CoRu2PdGe4 (Pm)

CoRu2PdGe4 was built from CoPt2PdGe4 (Pm; itself made from PdGe by substitution) by replacing Pt by Ru.

Structure relaxed by PBEsol in the program VASP. Also run on that structure: r2SCAN (VASP). Relaxed separately: the machine-learned potential PET-OMat-S.

Computing times, on virtual CPUs of a shared Intel Xeon server
Method | k-points | One run
PBEsol (VASP) | 6×10×6 | 2.9 min on 8 CPUs
r2SCAN (VASP) | 6×10×6 | 4.5 min on 16 CPUs
rMS-RPBEl (VASP) | 6×10×6 | 5 min on 16 CPUs
PET-OMat-S | n/a | under 1 s on 1 CPU
One run is the wall time to compute the 8-atom cell from scratch, at fixed geometry with those k-points, plus any analysis of its bands, orbitals and charges, which differs between methods.

The cell's proportions changed by 22% as it relaxed. The density of states is a broadened average over interpolated bands, and can be 20% or more from the value at the Fermi level itself. The spins were started parallel, and another order may lie lower.

data_CoRu2PdGe4
_symmetry_space_group_name_H-M 'Pm'
_symmetry_Int_Tables_number 6
_cell_length_a 5.733
_cell_length_b 3.117
_cell_length_c 6.424
_cell_angle_alpha 90
_cell_angle_beta 90.3
_cell_angle_gamma 90
loop_
_atom_site_label
_atom_site_fract_x
_atom_site_fract_y
_atom_site_fract_z
Co1 0.5039 0 0.2977
Ge1 0.7928 0.5 0.4309
Ge2 0.2032 0 0.548
Ge3 0.3159 0.5 0.0706
Ge4 0.6834 0 0.9508
Pd1 0.9982 0.5 0.8016
Ru1 0.0056 0 0.2023
Ru2 0.497 0.5 0.6982

Property | PBEsol | PET-OMat-S | r2SCAN
Formation energy (eV/atom) | −0.344 | −0.286 | n/a
Spin moment per atom (μB) | 0.04 | n/a | 0.07
Volume per atom (Å³) | 14.35 | 14.95 | n/a
Bulk modulus (GPa) | n/a | 157 | n/a
Density of states at E_F (states/eV per atom) | 0.39 | n/a | 0.29

It has no band gap in PBEsol, and the states at the Fermi level are mainly Co d and Ru d. r2SCAN-L in the program VASP has no result, as it failed a test of convergence.

At 0 K, PET-OMat-S finds no imaginary vibration in a supercell of 16 atoms.